Hg4Sn2S4TeSe (C2)

This crystal was built from Pb2SnS2Te (Imm2; itself made from PbS by substitution) by replacing Pb by Hg, then replacing 50% of the Te by Se in an ordered pattern.

PBEsol: plane-wave DFT (VASP), gave the structure
PET-OMat-S: machine-learned potential, relaxed for itself

Computing times, on virtual CPUs of a shared server
Method | k-points | One run
PBEsol (VASP) | 5×5×5 | 3.2 min on 2 CPUs
r2SCAN (VASP) | 5×5×5 | 3.9 min on 4 CPUs
PET-OMat-S | n/a | under 1 s on 1 CPU
One run is the wall time to compute the 12-atom cell from scratch, at fixed geometry with those k-points, plus any analysis of its bands, orbitals and charges, which differs between methods.

A machine-learned potential finds that this structure, once disturbed, distorts and gains at least 49 meV per atom. The density of states is a broadened average over interpolated bands, and can be 20% or more from the value at the Fermi level itself. The formation energy's elemental references include the S8 molecule.

Formation energy (eV/atom): PBEsol gives −0.207, PET-OMat-S gives −0.143
Volume per atom (Å³): PBEsol gives 22.99, PET-OMat-S gives 25.75
Density of states within 0.4 eV of E_F (states/eV per atom): PBEsol gives 0.30

It has no band gap in PBEsol.

At 0 K, PET-OMat-S finds a vibration that is very soft or unstable.

The crystal is monoclinic (C2). Its primitive cell in POSCAR format:
Hg4Sn2S4TeSe
1.0
4.0345 5.6026 0
4.0173 -5.5901 0
-2.0172 -2.8013 -6.1212
S Sn Se Te Hg
4 2 1 1 4
Direct
0.9264 0.75 0.3529
0.426 0.25 0.3519
0.573 0.75 0.6459
0.0798 0.25 0.6596
0.3156 0.9987 0.6428
0.8272 0.5013 0.6428
0.249 0.75 0.9979
0.761 0.25 0.0219
0.0046 0.9987 0.9887
0.484 0.5013 0.9887
0.1853 0.5053 0.3535
0.6682 0.9947 0.3535